Computed properties of Cd2Zn3HgS3Se3 (Cm)

This crystal was built from Cd2Hg4S3Se3 (Cm; itself made from HgS by substitution) by replacing 75% of the Hg by Zn in an ordered pattern.

r2SCAN: meta-GGA DFT (VASP), gave the structure
HSE06: hybrid DFT (VASP), at the r2SCAN geometry

Computing times, on virtual CPUs of a shared Intel Xeon server
Method | k-points | One run
r2SCAN (VASP) | 6×3×6 | 3.4 min on 6 CPUs
HSE06 (VASP) | 4×2×4 | 9.8 min on 16 CPUs
SOGGA11-X (VASP) | 4×2×4 | 13 min on 16 CPUs
One run is the wall time to compute the 12-atom cell from scratch, at fixed geometry with those k-points, plus any analysis of its bands, orbitals and charges, which differs between methods.

Spin-orbit coupling is left out of the properties listed below, though the crystal holds Hg. The formation energy's elemental references include the S8 molecule. Optical values are for the mean permittivity over polarisations, from direct transitions, broadened by 0.1 eV or more, and lack excitons, local fields and phonons. They have a k-mesh of their own (8×4×8), which can leave them a few per cent off. For HSE06 they come from the transitions of r2SCAN, all moved by the difference between the direct gaps, which can jump by a few tenths of an eV where that gap changes its k-point or its bands. The onset of absorption is not the band gap. In tests on known crystals, it was typically 23% too low in PBEsol and 8% too low in r2SCAN, but 9% too high with the hybrid HSE06.

data_Cd2Zn3HgS3Se3
_symmetry_space_group_name_H-M 'Cm'
_symmetry_Int_Tables_number 8
_cell_length_a 17.938
_cell_length_b 4.053
_cell_length_c 8.156
_cell_angle_alpha 90
_cell_angle_beta 103.16
_cell_angle_gamma 90
loop_
_atom_site_label
_atom_site_fract_x
_atom_site_fract_y
_atom_site_fract_z
S1 0.761 0 0.1318
S2 0.7636 0 0.6304
S3 0.4007 0 0.9512
Se1 0.4139 0 0.4565
Se2 0.0792 0 0.3014
Se3 0.0798 0 0.7781
Cd1 0.6748 0 0.3394
Cd2 0.6759 0 0.8356
Hg1 0.9902 0 0.9947
Zn1 0.3327 0 0.1651
Zn2 0.3338 0 0.6685
Zn3 0.9945 0 0.4974

Band gap (eV): r2SCAN gives 1.14, HSE06 gives 1.72
Formation energy (eV/atom): r2SCAN gives −0.729
Volume per atom (Å³): r2SCAN gives 24.06
Onset of strong absorption (10 per μm), in eV: r2SCAN gives 2.68, HSE06 gives 3.13

In r2SCAN the gap is direct; the valence edge is mainly Se p and S p. SOGGA11-X typically makes a semiconductor's gap 1.6 eV too wide. The hybrid SOGGA11-X in the program VASP disagrees on the band gap, giving 3.50 eV. PBEsol in the program VASP disagrees on the band gap, giving 0.64 eV.

Its r2SCAN energy of mixing from Cd2Hg4S3Se3 and Cd2Zn4S3Se3 in the Cm structure is +4 meV/atom.